Hexagonal NiAgIn from first principles

This crystal was modelled from NiCuIn (P63/mmc; itself made from Ni2In by substitution) by replacing Cu by Ag.

How was it computed?
We optimised the atoms and lattice with plane-wave PBE in VASP, keeping the symmetry. For comparison we relaxed it with the machine-learned potential PET-OMat-S.

Computing times, on virtual CPUs of a shared server
Method | k-points | One run
PBE (VASP) | 10×10×7 | not given
r2SCAN (GPAW) | 10×10×7 | 2.3 min on 8 CPUs
PET-OMat-S | n/a | under 1 s on 1 CPU
One run is the wall time to compute the 6-atom cell from scratch, at fixed geometry with those k-points, plus any analysis of its bands, orbitals and charges, which differs between methods.

A machine-learned potential finds that this structure, once disturbed, distorts and gains at least 136 meV per atom. The density of states is a broadened average over interpolated bands, and can be 20% or more from the value at the Fermi level itself. The properties listed below are for a state with no moment on Ni.

Where are the atoms?
The crystal is hexagonal (P63/mmc). Its primitive cell in extended XYZ format, in Å:
6
Lattice="4.5893 0 0 -2.2947 3.9745 0 0 0 5.6039" pbc="T T T"
Ni 0 0 2.802
Ni 0 0 0
Ag 2.295 1.325 4.203
Ag 0 2.65 1.401
In 2.295 1.325 1.401
In 0 2.65 4.203

What is known of its stability?
At 0 K, PET-OMat-S finds it unstable, with imaginary vibration at the zone centre (down to 60i cm⁻¹). In PBE it is unstable against its elements.

What does the calculation predict?
Property | PBE | PET-OMat-S
Formation energy (eV/atom) | 0.147 | 0.141
Volume per atom (Å³) | 17.04 | 16.91
Density of states at E_F (states/eV per atom) | 0.53 | n/a

It has no band gap in PBE, and the states at the Fermi level are mainly Ni d.